Crystal record: V2Si5C7 (R3m)

V2Si5C7 was derived from Ti2Si5C7 (R3m; itself made from SiC by substitution) by replacing Ti by V. Under r2SCAN, the cell relaxed in another spin state than its last run found. The relaxed state has a net moment of 0.2 μB per cell, against 1.7, and lies 0.045 eV per cell lower. The last r2SCAN run on this cell left a force of 0.21 eV/Å, so it isn't at rest in the electronic state that this run found.

Method
Structure relaxed by r2SCAN in the program VASP. Relaxed separately: PBEsol (VASP) and the machine-learned potential PET-OMat-S.

Computing times, on virtual CPUs of a shared Intel Xeon server
Method | k-points | One run
r2SCAN (VASP) | 12×12×12 | not given
PBEsol (VASP) | 12×12×12 | not given
PET-OMat-S | n/a | under 1 s on 1 CPU
PBEsol+DMFT (w2dynamics) | 12×12×12 | 33 min on 8 CPUs
One run is the wall time to compute the 14-atom cell from scratch, at fixed geometry with those k-points, plus any analysis of its bands, orbitals and charges, which differs between methods. DMFT's k-points and times are for primitive cells, which can have fewer atoms, and one run covers its bands and all the iterations of its loop.

r2SCAN tends to overstate a metal's moments. The formation energy's elemental references include diamond-cubic C. The spins were started parallel, and another order may lie lower.

Structure
data_V2Si5C7
_symmetry_space_group_name_H-M 'R3m'
_symmetry_Int_Tables_number 160
_cell_length_a 3.095
_cell_length_b 3.095
_cell_length_c 54.271
_cell_angle_alpha 90
_cell_angle_beta 90
_cell_angle_gamma 120
loop_
_atom_site_label
_atom_site_fract_x
_atom_site_fract_y
_atom_site_fract_z
C1 0 0 0.8462
C2 0 0 0.7486
C3 0 0 0.6099
C4 0 0 0.4613
C5 0 0 0.3226
C6 0 0 0.2256
C7 0 0 0.0356
Si1 0 0 0.7136
Si2 0 0 0.4268
Si3 0 0 0.2875
Si4 0 0 0.1901
Si5 0 0 0.0006
V1 0 0 0.8089
V2 0 0 0.5728

Stability
At 0 K, PET-OMat-S finds no imaginary vibration in a supercell of 56 atoms.

Properties
Property | Method and value
Formation energy (eV/atom) | r2SCAN gives −0.167, PBEsol gives −0.053, PET-OMat-S gives −0.067
Spin moment per atom (μB) | r2SCAN gives 0.12, PBEsol gives 0.02
Volume per atom (Å³) | r2SCAN gives 10.72, PBEsol gives 10.64, PET-OMat-S gives 10.83
Bulk modulus (GPa) | PET-OMat-S gives 199

It has no band gap in r2SCAN, and the states at the Fermi level are mainly V d. Dynamical mean-field theory (PBEsol+DMFT in w2dynamics; U = 4.9 eV and J = 0.64 eV on V d) describes the paramagnet at 600 K. Such results depend on U and J. The paramagnet is a Fermi liquid. It has a mass enhancement of 1.2 and no large unscreened d moment.